Relaxed structures: Nb2MoSi2

One point defect at a time was put into Nb2MoSi2: Nb-on-Mo antisite; C interstitial. The perfect cell has 30 atoms. Its lattice was held, and the atoms relaxed.

A neutral Nb-on-Mo antisite in Nb2MoSi2 (P4/mbm), 30-atom cell, relaxed in r2SCAN:
{"group": "P4/m", "cell": {"a": 6.587, "c": 10.592}, "sites": [["Mo", "1c", 0.5, 0.5, 0], ["Mo", "2g", 0, 0, 0.336], ["Mo", "2h", 0.5, 0.5, 0.3341], ["Nb", "1a", 0, 0, 0], ["Nb", "4k", 0.1707, 0.6692, 0.5], ["Nb", "8l", 0.1696, 0.6709, 0.1667], ["Si", "4j", 0.1333, 0.3753, 0], ["Si", "8l", 0.1293, 0.3696, 0.3335]]}

A neutral Nb-on-Mo antisite in Nb2MoSi2 (P4/mbm), 30-atom cell, relaxed in PBEsol:
{"group": "P4/m", "cell": {"a": 6.562, "c": 10.509}, "sites": [["Mo", "1c", 0.5, 0.5, 0], ["Mo", "2g", 0, 0, 0.3363], ["Mo", "2h", 0.5, 0.5, 0.3339], ["Nb", "1a", 0, 0, 0], ["Nb", "4k", 0.1705, 0.669, 0.5], ["Nb", "8l", 0.1694, 0.6708, 0.1667], ["Si", "4j", 0.1336, 0.3746, 0], ["Si", "8l", 0.1299, 0.3692, 0.3335]]}

A neutral C interstitial in Nb2MoSi2 (P4/mbm), 30-atom cell, relaxed in r2SCAN:
{"group": "P4/m", "cell": {"a": 6.587, "c": 10.592}, "sites": [["C", "1c", 0.5, 0.5, 0], ["Mo", "1b", 0, 0, 0.5], ["Mo", "1d", 0.5, 0.5, 0.5], ["Mo", "2g", 0, 0, 0.1614], ["Mo", "2h", 0.5, 0.5, 0.1861], ["Nb", "4j", 0.1798, 0.664, 0], ["Nb", "8l", 0.1678, 0.6719, 0.3348], ["Si", "4k", 0.1313, 0.3718, 0.5], ["Si", "8l", 0.1233, 0.3664, 0.1693]]}

A neutral C interstitial in Nb2MoSi2 (P4/mbm), 30-atom cell, relaxed in PBEsol:
{"group": "P4/m", "cell": {"a": 6.562, "c": 10.509}, "sites": [["C", "1c", 0.5, 0.5, 0], ["Mo", "1b", 0, 0, 0.5], ["Mo", "1d", 0.5, 0.5, 0.5], ["Mo", "2g", 0, 0, 0.1598], ["Mo", "2h", 0.5, 0.5, 0.1918], ["Nb", "4j", 0.1878, 0.6576, 0], ["Nb", "8l", 0.1683, 0.6712, 0.3349], ["Si", "4k", 0.1316, 0.3712, 0.5], ["Si", "8l", 0.1223, 0.3646, 0.1688]]}
